Relaxed structures: InGa3AsSb3

One point defect at a time was put into InGa3AsSb3: Ga vacancy (next to 3 As, 1 Ga, 1 In and 1 Sb); In vacancy; Sb vacancy (next to 5 Ga and 2 Sb). The perfect cell has 32 atoms. Its lattice was held, and the atoms relaxed.

InGa3AsSb3 (Cm), relaxed in r2SCAN:
{"group": "Cm", "cell": {"a": 6.235, "b": 5.539, "c": 10.845, "beta": 91.14}, "sites": [["As", "2a", 0.4984, 0.5, 0.9783], ["Ga", "2a", 0.2109, 0, 0.6927], ["Ga", "2a", 0.4178, 0, 0.937], ["Ga", "2a", 0.4532, 0.5, 0.4683], ["In", "2a", 0.1864, 0.5, 0.1628], ["Sb", "2a", 0.0002, 0.5, 0.492], ["Sb", "2a", 0.2195, 0, 0.2599], ["Sb", "2a", 0.2636, 0.5, 0.759]]}

InGa3AsSb3 (Cm), relaxed in PBEsol:
{"group": "Cm", "cell": {"a": 6.171, "b": 5.517, "c": 10.682, "beta": 91.45}, "sites": [["As", "2a", 0.0025, 0, 0.978], ["Ga", "2a", 0.2084, 0, 0.6936], ["Ga", "2a", 0.4235, 0, 0.9414], ["Ga", "2a", 0.4517, 0.5, 0.468], ["In", "2a", 0.1941, 0.5, 0.1669], ["Sb", "2a", 0.2147, 0, 0.2554], ["Sb", "2a", 0.256, 0.5, 0.7563], ["Sb", "2a", 0.4992, 0, 0.4904]]}

A neutral Ga vacancy (next to 3 As, 1 Ga, 1 In and 1 Sb) in InGa3AsSb3 (Cm), 32-atom cell, relaxed in r2SCAN:
31
Lattice="6.2347 5.5387 0.065 -6.2347 5.5387 -0.065 0.1025 -5.5387 10.8441" pbc="T T T"
In -1.095 2.764 1.675
In -4.412 5.539 1.687
In -1.095 8.314 1.675
In 1.89 5.539 1.929
Sb -1.449 0 2.745
Sb -1.465 5.539 2.774
Sb 1.758 2.737 2.922
Sb -4.476 2.802 2.857
Ga 0.464 5.539 4.838
Ga 0.419 0 4.977
Ga -2.776 2.772 5.098
Ga 3.459 2.767 5.163
Sb -2.961 0 5.342
Sb 0.061 2.806 5.339
Sb -2.964 5.539 5.328
Sb 0.061 8.272 5.339
Ga -4.403 2.75 7.495
Ga -1.175 0 7.554
Ga 1.832 2.789 7.56
Ga -1.343 5.539 7.707
Sb 1.53 0 8.194
Sb 1.429 5.539 8.225
Sb -1.657 2.833 8.298
Sb 4.578 2.706 8.363
Ga -2.361 0 9.901
Ga 0.666 -2.821 10.116
Ga 0.666 2.821 10.116
As -2.997 -2.359 10.605
As 0.302 0 10.591
As -2.997 2.359 10.605
As 0.049 5.539 10.6

A neutral Ga vacancy (next to 3 As, 1 Ga, 1 In and 1 Sb) in InGa3AsSb3 (Cm), 32-atom cell, relaxed in PBEsol:
31
Lattice="6.1703 5.5166 0.0808 -6.1703 5.5166 -0.0808 0.1306 -5.5166 10.6807" pbc="T T T"
In -4.355 5.517 1.562
In -1.139 2.754 1.721
In -1.139 8.279 1.721
In 1.847 5.517 1.931
Sb -1.394 0 2.682
Sb -4.395 2.801 2.729
Sb -1.393 5.517 2.717
Sb 1.776 2.716 2.81
Ga 0.431 0 4.872
Ga 0.391 5.517 4.92
Ga -2.735 2.761 4.991
Ga 3.436 2.756 5.072
Sb -2.976 0 5.233
Sb -2.966 5.517 5.247
Sb 0.05 2.775 5.263
Sb 0.05 8.258 5.263
Ga -1.008 0 7.336
Ga -4.317 2.751 7.372
Ga 1.853 2.765 7.452
Ga -1.303 5.517 7.636
Sb -1.539 2.759 8.11
Sb 1.534 5.517 8.097
Sb 1.709 0 8.155
Sb 4.631 2.758 8.19
Ga -2.326 0 9.739
Ga 0.635 -2.801 10.019
Ga 0.635 2.801 10.019
As -0.019 5.517 10.385
As -2.974 -2.371 10.451
As 0.253 0 10.461
As -2.974 2.371 10.451

A neutral In vacancy in InGa3AsSb3 (Cm), 32-atom cell, relaxed in r2SCAN:
31
Lattice="6.2347 5.5387 0.065 -6.2347 5.5387 -0.065 0.1025 -5.5387 10.8441" pbc="T T T"
As -3.243 3.08 0.056
As -3.243 7.998 0.056
In 1.976 5.539 1.726
In -1.02 2.754 1.771
In -1.02 8.324 1.771
Sb -4.388 2.775 2.514
Sb 1.847 2.764 2.579
Sb -1.306 0 2.832
Sb -1.431 5.539 2.85
Ga -2.83 2.768 4.918
Ga 0.33 5.539 4.935
Ga 0.366 0 4.995
Ga 3.405 2.771 4.983
Sb -3.117 5.539 5.23
Sb 3.135 5.539 5.291
Sb -0.008 2.792 5.538
Sb 6.226 2.747 5.603
Ga -1.134 0 7.322
Ga -1.149 5.539 7.419
Ga -4.334 2.751 7.56
Ga 1.901 2.788 7.625
Sb -1.553 2.725 8.075
Sb 4.682 2.813 8.14
Sb -4.635 0 8.284
Sb 1.645 0 8.361
Ga 0.572 -2.801 10.098
Ga 0.572 2.801 10.098
Ga -2.587 0 10.337
Ga 3.772 0 10.306
As 0.075 0 10.562
As 0.056 5.539 10.623

A neutral In vacancy in InGa3AsSb3 (Cm), 32-atom cell, relaxed in PBEsol:
31
Lattice="6.1703 5.5166 0.0808 -6.1703 5.5166 -0.0808 0.1306 -5.5166 10.6807" pbc="T T T"
In -1.08 2.748 1.794
In -1.08 8.285 1.794
In 1.809 5.517 1.927
Sb -4.351 2.864 2.538
Sb 1.82 2.653 2.619
Sb -1.633 5.517 2.634
Sb -1.326 0 2.722
Ga 0.344 5.517 4.663
Ga 0.375 0 4.905
Ga -2.74 2.747 4.884
Ga 3.43 2.77 4.965
Sb -3.046 5.517 5.209
Sb 0.068 2.795 5.269
Sb 3.146 5.517 5.29
Sb 0.068 8.238 5.269
Ga -1.097 0 7.325
Ga -1.074 5.517 7.343
Ga -4.285 2.747 7.356
Ga 1.885 2.77 7.437
Sb -1.505 -2.73 8.046
Sb -1.505 2.73 8.046
Sb -4.525 0 8.104
Sb 1.694 0 8.193
Ga 0.61 -2.777 10.023
Ga 0.61 2.777 10.023
Ga 3.743 0 10.235
Ga -2.554 0 10.291
As 0.117 0 10.43
As -3 2.676 10.518
As 0.126 5.517 10.516
As 3.171 2.841 10.599

A neutral Sb vacancy (next to 5 Ga and 2 Sb) in InGa3AsSb3 (Cm), 32-atom cell, relaxed in r2SCAN:
31
Lattice="6.2347 5.5387 0.065 -6.2347 5.5387 -0.065 0.1025 -5.5387 10.8441" pbc="T T T"
In -1.166 2.788 1.668
In -4.374 5.539 1.699
In -1.166 8.289 1.668
In 1.737 5.539 1.979
Sb -1.556 5.539 2.73
Sb 4.594 5.539 2.697
Sb -4.631 2.901 2.894
Sb 1.604 2.637 2.958
Ga 0.508 5.539 4.752
Ga 3.244 2.637 5.228
Ga -2.991 2.902 5.164
Sb -2.892 0 5.261
Sb -0.1 2.969 5.309
Ga -2.617 5.539 5.334
Sb -0.1 8.109 5.309
Ga -4.51 2.787 7.415
Ga 1.725 2.751 7.48
Ga -1.396 0 7.597
Ga -1.376 5.539 7.617
Sb 1.324 0 8.065
Sb 1.362 5.539 8.21
Sb -1.727 2.749 8.312
Sb 4.508 2.79 8.377
Ga 0.557 -2.765 10.072
Ga 0.557 2.765 10.072
Ga -2.543 0 10.175
Ga 3.68 0 10.206
As 0.187 0 10.543
As 0.092 5.539 10.58
As 3.124 -2.67 10.651
As 3.124 2.67 10.651

A neutral Sb vacancy (next to 5 Ga and 2 Sb) in InGa3AsSb3 (Cm), 32-atom cell, relaxed in PBEsol:
31
Lattice="6.1703 5.5166 0.0808 -6.1703 5.5166 -0.0808 0.1306 -5.5166 10.6807" pbc="T T T"
In -1.228 2.78 1.725
In -4.411 5.517 1.702
In -1.228 8.254 1.725
In 1.755 5.517 1.907
Sb -1.479 0 2.623
Sb -4.488 2.821 2.723
Sb -1.507 5.517 2.701
Sb 1.682 2.696 2.804
Ga 0.385 5.517 4.871
Ga 3.233 2.641 5.138
Ga -2.937 2.876 5.058
Sb -2.926 0 5.172
Sb -0.089 2.854 5.196
Sb -0.089 8.179 5.196
Ga -2.714 5.517 5.261
Ga -4.448 2.76 7.318
Ga -1.27 0 7.407
Ga 1.722 2.756 7.399
Ga -1.228 5.517 7.414
Sb 1.472 0 7.944
Sb -1.613 2.757 8.103
Sb 1.508 5.517 8.077
Sb 4.558 2.76 8.183
Ga 0.526 -2.761 10.004
Ga -2.517 0 10.043
Ga 0.526 2.761 10.004
Ga 3.574 0 10.118
As 0.155 0 10.361
As -3.072 2.762 10.412
As 0.05 5.517 10.397
As 3.098 2.755 10.493
